Relaxed structures: SiC

Hydrostatic pressure was applied to SiC. The atoms and the lattice relaxed at each pressure.

SiC (P63mc), at 9 GPa, relaxed in PBEsol (Quantum ESPRESSO):
{"group": "P6_3mc", "cell": {"a": 3.04, "c": 9.949}, "sites": [["C", "2a", 0, 0, 0.0004], ["C", "2b", "1/3", "2/3", 0.2498], ["Si", "2a", 0, 0, 0.1879], ["Si", "2b", "1/3", "2/3", 0.4378]]}
